Relaxed structures: CaIn

In CaIn, every In atom was replaced by Cd or Tl. Each began in the structure of CaIn, and the atoms and the lattice relaxed within its symmetry.

CaIn (Pm-3m), unstable to distortion according to a learned potential, relaxed in PBE (VASP):
{"group": "Pm-3m", "cell": {"a": 3.87}, "sites": [["Ca", "1a", 0, 0, 0], ["In", "1b", 0.5, 0.5, 0.5]]}

CaIn (Pm-3m), unstable to distortion according to a learned potential, relaxed in SCAN (GPAW):
{"group": "Pm-3m", "cell": {"a": 3.824}, "sites": [["Ca", "1a", 0, 0, 0], ["In", "1b", 0.5, 0.5, 0.5]]}

CaIn (Pm-3m), unstable to distortion according to a learned potential, relaxed in LDA (SIESTA):
{"group": "Pm-3m", "cell": {"a": 3.751}, "sites": [["Ca", "1a", 0, 0, 0], ["In", "1b", 0.5, 0.5, 0.5]]}

CaTl (Pm-3m), relaxed in PBE (VASP):
{"group": "Pm-3m", "cell": {"a": 3.904}, "sites": [["Ca", "1a", 0, 0, 0], ["Tl", "1b", 0.5, 0.5, 0.5]]}

CaTl (Pm-3m), relaxed in SCAN (GPAW):
{"group": "Pm-3m", "cell": {"a": 3.818}, "sites": [["Ca", "1a", 0, 0, 0], ["Tl", "1b", 0.5, 0.5, 0.5]]}

CaTl (Pm-3m), relaxed in LDA (SIESTA):
{"group": "Pm-3m", "cell": {"a": 3.773}, "sites": [["Ca", "1a", 0, 0, 0], ["Tl", "1b", 0.5, 0.5, 0.5]]}

CaCd (Pm-3m), held on the lattice of CaIn, relaxed in PBE (VASP):
{"group": "Pm-3m", "cell": {"a": 3.87}, "sites": [["Ca", "1a", 0, 0, 0], ["Cd", "1b", 0.5, 0.5, 0.5]]}

CaCd (Pm-3m), held on the lattice of CaIn, relaxed in LDA (SIESTA):
{"group": "Pm-3m", "cell": {"a": 3.751}, "sites": [["Ca", "1a", 0, 0, 0], ["Cd", "1b", 0.5, 0.5, 0.5]]}
